Computed properties of TaSi2C3 (I-4m2)

TaSi2C3 was modelled from MoSi2C3 (I-4m2; itself made from SiC by substitution) by replacing Mo by Ta.

The geometry is from PBEsol (GPAW, 550 eV cutoff) under symmetry constraints. Values from the machine-learned potential MACE-MPA-0 follow a separate relaxation.

Computing times, on virtual CPUs of a shared server
Method | k-points | One run
PBEsol (GPAW) | 13×13×13 | 6.4 min on 8 CPUs
r2SCAN (VASP) | 13×13×13 | not given
MACE-MPA-0 | n/a | under 1 s on 1 CPU
One run is the wall time to compute the 6-atom cell from scratch, at fixed geometry with those k-points, plus any analysis of its bands, orbitals and charges, which differs between methods.

The density of states is a broadened average over interpolated bands, and can be 20% or more from the value at the Fermi level itself. The formation energy's elemental references include diamond-cubic C.

Formation energy (eV/atom): PBEsol gives 0.097, MACE-MPA-0 gives −0.007
Volume per atom (Å³): PBEsol gives 11.63, MACE-MPA-0 gives 11.69
Bulk modulus (GPa): MACE-MPA-0 gives 169
Density of states at E_F (states/eV per atom): PBEsol gives 0.36

It has no band gap in PBEsol, and the states at the Fermi level are mainly Ta d.

At 0 K, MACE-MPA-0 finds no imaginary vibration in a supercell of 24 atoms. In PBEsol it is unstable against its elements.

data_TaSi2C3
_symmetry_space_group_name_H-M 'I-4m2'
_symmetry_Int_Tables_number 119
_cell_length_a 3.17
_cell_length_b 3.17
_cell_length_c 13.888
_cell_angle_alpha 90
_cell_angle_beta 90
_cell_angle_gamma 90
loop_
_atom_site_label
_atom_site_fract_x
_atom_site_fract_y
_atom_site_fract_z
C1 0 0 0.1543
C2 0 0 0.5
Si1 0 0.5 0.078
Ta1 0.5 0 0.25